Relaxed structures: V8Mo

In V8Mo, every Mo atom was replaced by Nb, Ta or Re. Each began in the structure of V8Mo, and the atoms and the lattice relaxed within its symmetry.

V8Mo (I4/mmm), relaxed in PBEsol (Quantum ESPRESSO):
{"group": "I4/mmm", "cell": {"a": 8.94, "c": 2.971}, "sites": [["Mo", "2a", 0, 0, 0], ["V", "8h", 0.1684, 0.1684, 0.5], ["V", "8i", 0, 0.3374, 0]]}

V8Nb (I4/mmm), relaxed in PBEsol (Quantum ESPRESSO):
{"group": "I4/mmm", "cell": {"a": 9.011, "c": 2.99}, "sites": [["Nb", "2a", 0, 0, 0], ["V", "8h", 0.1737, 0.1737, 0.5], ["V", "8i", 0, 0.3386, 0]]}

V8Ta (I4/mmm), relaxed in PBEsol (Quantum ESPRESSO):
{"group": "I4/mmm", "cell": {"a": 9.013, "c": 2.995}, "sites": [["Ta", "2a", 0, 0, 0], ["V", "8h", 0.1743, 0.1743, 0.5], ["V", "8i", 0, 0.3382, 0]]}

V8Re (I4/mmm), relaxed in r2SCAN (VASP):
{"group": "I4/mmm", "cell": {"a": 8.994, "c": 2.981}, "sites": [["Re", "2a", 0, 0, 0], ["V", "8h", 0.1669, 0.1669, 0.5], ["V", "8i", 0, 0.3366, 0]]}
